Cubic SrCaHfPbO6 from first principles

SrCaHfPbO6 was built from SrCaHfZrO6 (F-43m) by replacing Zr by Pb.

Structure relaxed by r2SCAN in the program VASP. Also run on that structure: the hybrid HSE06@PBE (GPAW). Relaxed separately: PBEsol (VASP) and the machine-learned potential SevenNet-l3i5.

Computing times, on virtual CPUs of a shared server
Method | k-points | One run
r2SCAN (VASP) | 7×7×7 | not given
r2SCAN (GPAW) | 7×7×7 | 4.6 min on 4 CPUs
PBEsol (VASP) | 7×7×7 | not given
revTPSS (VASP) | 7×7×7 | not given
HSE06@PBE (GPAW) | 4×4×4 | 6.2 min on 4 CPUs
SevenNet-l3i5 | n/a | under 1 s on 1 CPU
One run is the wall time to compute the 10-atom cell from scratch, at fixed geometry with those k-points, plus any analysis of its bands, orbitals and charges, which differs between methods.

A machine-learned potential finds that this structure, once disturbed, distorts and gains at least 139 meV per atom. Spin-orbit coupling is left out of the properties listed below, though the crystal holds Pb.

Method | Band gap (eV) | Formation energy (eV/atom) | Volume per atom (Å³) | Harmonic-mean electron mass (m_e)
r2SCAN | 3.27 | −2.714 | 14.26 | 0.344
HSE06@PBE | 4.32 | n/a | n/a | n/a
PBEsol | 2.64 | −2.525 | 14.19 | 0.315
SevenNet-l3i5 | n/a | −2.431 | 14.69 | n/a

In r2SCAN the gap is direct; the valence edge is mainly O p; the conduction edge is mainly Pb s, O p and O s.

At 0 K, SevenNet-l3i5 finds it unstable, with imaginary vibration at the zone centre (down to 204i cm⁻¹).

The crystal is cubic (F-43m). Its primitive cell in fractional coordinates:
a, b, c = 5.865, 5.865, 5.865 Å; α, β, γ = 60°, 60°, 60°
O 0.7549 0.2451 0.2451
O 0.2451 0.7549 0.7549
O 0.2451 0.7549 0.2451
O 0.7549 0.2451 0.7549
O 0.2451 0.2451 0.7549
O 0.7549 0.7549 0.2451
Ca 0.25 0.25 0.25
Sr 0.75 0.75 0.75
Pb 0.5 0.5 0.5
Hf 0 0 0

Hf has 6 O at 2.03 Å; Pb has 6 O at 2.11 Å.